Relaxed structures: Co3NiSi2

One point defect at a time was put into Co3NiSi2: Si vacancy (next to 8 Co and 2 Ni); Ni-on-Si antisite (next to 8 Co and 2 Ni); Co-on-Si antisite (next to 7 Co and 3 Ni). The perfect cell has 24 atoms. Its lattice was held, and the atoms relaxed.

A neutral Si vacancy (next to 8 Co and 2 Ni) in Co3NiSi2 (Pmn21), 24-atom cell, spin-polarized, relaxed in r2SCAN:
23
Lattice="-3.7035 4.8641 0 -3.7035 -4.8641 0 -3.7035 0 7.0014" pbc="T T T"
Co -3.841 -2.719 0.357
Co -3.566 2.145 0.357
Si -7.412 -0.211 0.737
Si -3.699 -0.211 0.737
Co -5.555 -1.421 1.545
Co -5.555 3.422 1.545
Co -5.555 1.014 1.967
Co -1.852 0.987 1.994
Si -3.71 -2.693 2.736
Si -3.697 2.171 2.736
Ni -7.41 -0.405 3.063
Ni -3.701 -0.405 3.063
Co -5.555 -2.028 3.921
Co -5.555 2.714 4.062
Si -9.259 0.155 4.291
Si -5.555 0.245 4.291
Co -7.363 -3.452 5.028
Co -7.451 1.412 5.028
Co -7.384 -1.014 5.472
Co -3.726 -1.014 5.472
Si -5.555 -2.221 6.237
Ni -9.259 0.39 6.576
Ni -5.555 0.469 6.561

A neutral Si vacancy (next to 8 Co and 2 Ni) in Co3NiSi2 (Pmn21), 24-atom cell, spin-polarized, relaxed in PBEsol:
23
Lattice="-3.66 4.8533 0 -3.66 -4.8533 0 -3.66 0 7.0029" pbc="T T T"
Co -3.719 -2.765 0.431
Co -3.601 2.089 0.431
Si -7.335 -0.256 0.698
Si -3.644 -0.256 0.698
Co -5.49 -1.426 1.504
Co -5.49 3.439 1.554
Co -5.49 1.019 1.964
Co -1.83 1.012 1.988
Si -3.653 -2.682 2.753
Si -3.667 2.171 2.753
Ni -7.317 -0.389 3.04
Ni -3.663 -0.389 3.04
Co -5.49 -2.023 3.932
Co -5.49 2.738 4.052
Si -9.15 0.172 4.285
Si -5.49 0.249 4.294
Co -7.279 -3.436 5.026
Co -7.361 1.417 5.026
Co -7.328 -1.04 5.482
Co -3.651 -1.04 5.482
Si -5.49 -2.184 6.269
Ni -5.49 0.545 6.534
Ni -9.15 0.375 6.557

A neutral Ni-on-Si antisite (next to 8 Co and 2 Ni) in Co3NiSi2 (Pmn21), 24-atom cell, spin-polarized, relaxed in r2SCAN:
24
Lattice="-3.7035 4.8641 0 -3.7035 -4.8641 0 -3.7035 0 7.0014" pbc="T T T"
Co -3.688 -2.845 0.44
Co -3.719 2.019 0.44
Si -7.393 -0.301 0.733
Si -3.717 -0.301 0.733
Co -5.555 3.451 1.529
Co -5.555 -1.431 1.587
Co -5.555 1.007 1.964
Co -1.852 1.009 1.984
Si -3.701 -2.674 2.744
Si -3.706 2.19 2.744
Ni -7.409 -0.371 3.055
Ni -3.702 -0.371 3.055
Co -5.555 -2.038 3.937
Co -5.555 2.797 3.914
Si -5.555 0.289 4.243
Si -9.259 0.235 4.264
Co -7.431 -3.423 5.06
Co -7.383 1.441 5.06
Co -7.375 -0.998 5.43
Co -3.735 -0.998 5.43
Si -5.555 -2.198 6.26
Ni -5.555 2.757 6.277
Ni -9.259 0.368 6.552
Ni -5.555 0.384 6.581

A neutral Ni-on-Si antisite (next to 8 Co and 2 Ni) in Co3NiSi2 (Pmn21), 24-atom cell, spin-polarized, relaxed in PBEsol:
24
Lattice="-3.66 4.8533 0 -3.66 -4.8533 0 -3.66 0 7.0029" pbc="T T T"
Co -3.648 -2.826 0.467
Co -3.672 2.027 0.467
Si -7.3 -0.292 0.725
Si -3.679 -0.292 0.725
Co -5.49 3.442 1.519
Co -5.49 -1.442 1.558
Co -5.49 0.999 1.974
Co -1.83 0.996 2.005
Si -3.659 -2.687 2.747
Si -3.66 2.166 2.747
Ni -7.321 -0.392 3.042
Ni -3.659 -0.392 3.042
Co -5.49 2.795 3.929
Co -5.49 -2.036 3.95
Si -9.15 0.225 4.27
Si -5.49 0.276 4.256
Co -7.334 -3.402 5.027
Co -7.306 1.452 5.027
Co -7.271 -0.989 5.456
Co -3.709 -0.989 5.456
Si -5.49 -2.183 6.264
Ni -5.49 2.755 6.261
Ni -9.15 0.383 6.536
Ni -5.49 0.406 6.583

A neutral Co-on-Si antisite (next to 7 Co and 3 Ni) in Co3NiSi2 (Pmn21), 24-atom cell, spin-polarized, relaxed in r2SCAN:
24
Lattice="-3.7035 4.8641 0 -3.7035 -4.8641 0 -3.7035 0 7.0014" pbc="T T T"
Co -3.704 -2.835 0.432
Co -3.704 2.007 0.421
Si -7.407 -0.27 0.743
Co -3.704 -0.336 0.739
Co -5.577 -1.43 1.564
Co -5.534 3.434 1.564
Co -5.56 0.999 1.957
Co -1.848 0.999 1.957
Si -3.704 -2.623 2.742
Si -3.704 2.158 2.762
Ni -7.407 -0.383 3.062
Ni -3.704 -0.342 3.092
Co -5.556 -2.033 3.93
Co -5.555 2.831 3.93
Si -9.255 0.272 4.257
Si -5.559 0.272 4.257
Co -7.407 -3.439 5.042
Co -7.407 1.423 5.034
Co -7.407 -1 5.447
Co -3.704 -1.022 5.474
Si -5.566 -2.168 6.256
Si -5.545 2.696 6.256
Ni -9.287 0.394 6.55
Ni -5.527 0.394 6.55

A neutral Co-on-Si antisite (next to 7 Co and 3 Ni) in Co3NiSi2 (Pmn21), 24-atom cell, spin-polarized, relaxed in PBEsol:
24
Lattice="-3.66 4.8533 0 -3.66 -4.8533 0 -3.66 0 7.0029" pbc="T T T"
Co -3.66 2.014 0.432
Co -3.66 -2.806 0.452
Si -7.32 -0.245 0.74
Co -3.66 -0.313 0.753
Co -5.519 -1.438 1.545
Co -5.461 3.416 1.545
Co -5.473 0.976 1.977
Co -1.847 0.976 1.977
Si -3.66 -2.642 2.724
Si -3.66 2.142 2.761
Ni -7.32 -0.4 3.047
Ni -3.66 -0.376 3.085
Co -5.488 -2.042 3.95
Co -5.492 2.811 3.95
Si -9.147 0.258 4.254
Si -5.493 0.258 4.254
Co -7.32 -3.426 5.023
Co -7.32 1.431 5.012
Co -7.32 -0.983 5.466
Co -3.66 -1.015 5.501
Si -5.509 -2.141 6.261
Si -5.471 2.712 6.261
Ni -9.172 0.416 6.531
Ni -5.468 0.416 6.531
